Relaxed structures: Ba3SiO5

In Ba3SiO5, a fraction x of the Ba atoms was replaced by Sr. Every composition used one cell of 18 atoms with 6 of these sites, and the atoms and the lattice relaxed.

Ba3SiO5 (I4/mcm), relaxed in r2SCAN+D3(BJ):
{"group": "I4/mcm", "cell": {"a": 7.262, "c": 11.246}, "sites": [["Ba", "4a", 0, 0, 0.25], ["Ba", "8h", 0.1818, 0.3182, 0.5], ["O", "4c", 0, 0, 0], ["O", "16l", 0.1277, 0.3723, 0.1627], ["Si", "4b", 0, 0.5, 0.25]]}

Ba2SrSiO5 (I4/mcm), unstable to distortion according to a learned potential, relaxed in PBEsol:
{"group": "I4/mcm", "cell": {"a": 7.13, "c": 11.114}, "sites": [["Ba", "8h", 0.1804, 0.3196, 0.5], ["O", "4c", 0, 0, 0], ["O", "16l", 0.1319, 0.3681, 0.1629], ["Si", "4b", 0, 0.5, 0.25], ["Sr", "4a", 0, 0, 0.25]]}

Ba2SrSiO5 (I4/mcm), unstable to distortion according to a learned potential, relaxed in r2SCAN+D3(BJ):
{"group": "I4/mcm", "cell": {"a": 7.158, "c": 11.146}, "sites": [["Ba", "8h", 0.1803, 0.3197, 0.5], ["O", "4c", 0, 0, 0], ["O", "16l", 0.1308, 0.3692, 0.1639], ["Si", "4b", 0, 0.5, 0.25], ["Sr", "4a", 0, 0, 0.25]]}

BaSr2SiO5 (Fmmm), unstable to distortion according to a learned potential, relaxed in PBEsol:
{"group": "Fmmm", "cell": {"a": 9.812, "b": 9.951, "c": 10.949}, "sites": [["Ba", "8h", 0, 0.1785, 0.5], ["O", "8e", 0.25, 0.25, 0], ["O", "16m", 0, 0.1307, 0.1587], ["O", "16n", 0.1356, 0, 0.3382], ["Si", "8i", 0, 0, 0.2496], ["Sr", "8f", 0.25, 0.25, 0.25], ["Sr", "8g", 0.1833, 0, 0]]}

BaSr2SiO5 (Fmmm), unstable to distortion according to a learned potential, relaxed in r2SCAN+D3(BJ):
{"group": "Fmmm", "cell": {"a": 9.835, "b": 9.988, "c": 10.965}, "sites": [["Ba", "8h", 0, 0.1784, 0.5], ["O", "8e", 0.25, 0.25, 0], ["O", "16m", 0, 0.1297, 0.1594], ["O", "16n", 0.1348, 0, 0.3372], ["Si", "8i", 0, 0, 0.2494], ["Sr", "8f", 0.25, 0.25, 0.25], ["Sr", "8g", 0.1829, 0, 0]]}

BaSr5Si2O10 (Fmm2), relaxed in PBEsol:
{"group": "Fmm2", "cell": {"a": 9.757, "b": 10.81, "c": 9.882}, "sites": [["Ba", "4a", 0, 0, 0.6779], ["O", "8c", 0, 0.1434, 0.8856], ["O", "8c", 0, 0.1794, 0.1477], ["O", "8d", 0.2446, 0, 0.2447], ["O", "16e", 0.1342, 0.1581, 0.4845], ["Si", "8c", 0, 0.2487, 0.5012], ["Sr", "4a", 0, 0, 0.3133], ["Sr", "8b", 0.25, 0.25, 0.2585], ["Sr", "8d", 0.1853, 0, 0.9976]]}

BaSr5Si2O10 (Fmm2), relaxed in r2SCAN+D3(BJ):
{"group": "Fmm2", "cell": {"a": 9.764, "b": 10.833, "c": 9.885}, "sites": [["Ba", "4a", 0, 0, 0.6771], ["O", "8c", 0, 0.1464, 0.8829], ["O", "8c", 0, 0.175, 0.144], ["O", "8d", 0.2443, 0, 0.2464], ["O", "16e", 0.1337, 0.1594, 0.4873], ["Si", "8c", 0, 0.2493, 0.5009], ["Sr", "4a", 0, 0, 0.3146], ["Sr", "8b", 0.25, 0.25, 0.257], ["Sr", "8d", 0.1839, 0, 0.9984]]}

Sr3SiO5 (I4/mcm), relaxed in r2SCAN+D3(BJ):
{"group": "I4/mcm", "cell": {"a": 6.83, "c": 10.785}, "sites": [["O", "4c", 0, 0, 0], ["O", "16l", 0.1337, 0.3663, 0.1578], ["Si", "4b", 0, 0.5, 0.25], ["Sr", "4a", 0, 0, 0.25], ["Sr", "8h", 0.1809, 0.3191, 0.5]]}
